Mn2Pd3Ni3 (Pmmm)

This crystal was modelled from Fe2Pd3Ni3 (Pmmm) by replacing Fe by Mn.

How was it computed?
Our DFT code relaxed the cell in PBEsol, with our DFT code's soft PAW datasets, plane waves to 420 eV, Gaussian smearing of 0.1 eV. A copy was also relaxed with the hybrid HISS (our DFT code) and the machine-learned potential SevenNet-l3i5.

Computing times, on virtual CPUs of a shared AMD EPYC server
Method | k-points | One run
PBEsol (our DFT code) | 10×9×5 | 85 s on 1 CPU
r2SCAN (our DFT code) | 10×9×5 | 82 s on 1 CPU
HISS (our DFT code) | 8×7×4 | 88 s on 8 CPUs
SevenNet-l3i5 | n/a | under 1 s on 1 CPU
One run is the wall time to compute the 8-atom cell from scratch, at fixed geometry with those k-points, plus any analysis of its bands, orbitals and charges, which differs between methods.

The formation energy's elemental references include antiferromagnetic fcc Mn. HISS tends to make a metal's bands too wide and its moments too large, so a GGA is often nearer to measurement. HISS is a doubly range-separated hybrid on PBE, with exact exchange only at middle range. The density of states is a broadened average over interpolated bands, and can be 20% or more from the value at the Fermi level itself. Bulk Mn2Pd3Ni3 was computed with parallel spins. At its relaxed geometry under PBEsol, one antiparallel start ends within 15 meV per magnetic atom, so the true order is left open.

Where are the atoms?
The crystal is orthorhombic, Pmmm (No. 47), with a = 3.653 Å, b = 3.722 Å, c = 7.413 Å. Its sites are Mn 2q (0, 0, 0.240); Ni 1b (1/2, 0, 0), 1e (0, 1/2, 0), 1g (0, 1/2, 1/2); Pd 1d (1/2, 0, 1/2), 2t (1/2, 1/2, 0.241).

What does the calculation predict?
Property | PBEsol | HISS | SevenNet-l3i5
Formation energy (eV/atom) | −0.093 | n/a | −0.140
Spin moment per atom (μB) | 1.20 | 1.51 | n/a
Volume per atom (Å³) | 12.60 | n/a | 13.08
Bulk modulus (GPa) | 186 | n/a | 146
Density of states at E_F (states/eV per atom) | 0.96 | 0.22 | n/a
Shear modulus (GPa) | 89 | n/a | 68

It has no band gap in PBEsol, and the states at the Fermi level are mainly Ni d, Pd d and Mn d. It has none in HISS either. GAM in the program VASP disagrees on the volume per atom, giving 14.05 Å³.

What is known of its stability?
At 0 K, PBEsol finds no imaginary vibration at the zone centre, though SevenNet-l3i5 finds it unstable, with imaginary vibration in a supercell of 32 atoms (down to 34i cm⁻¹).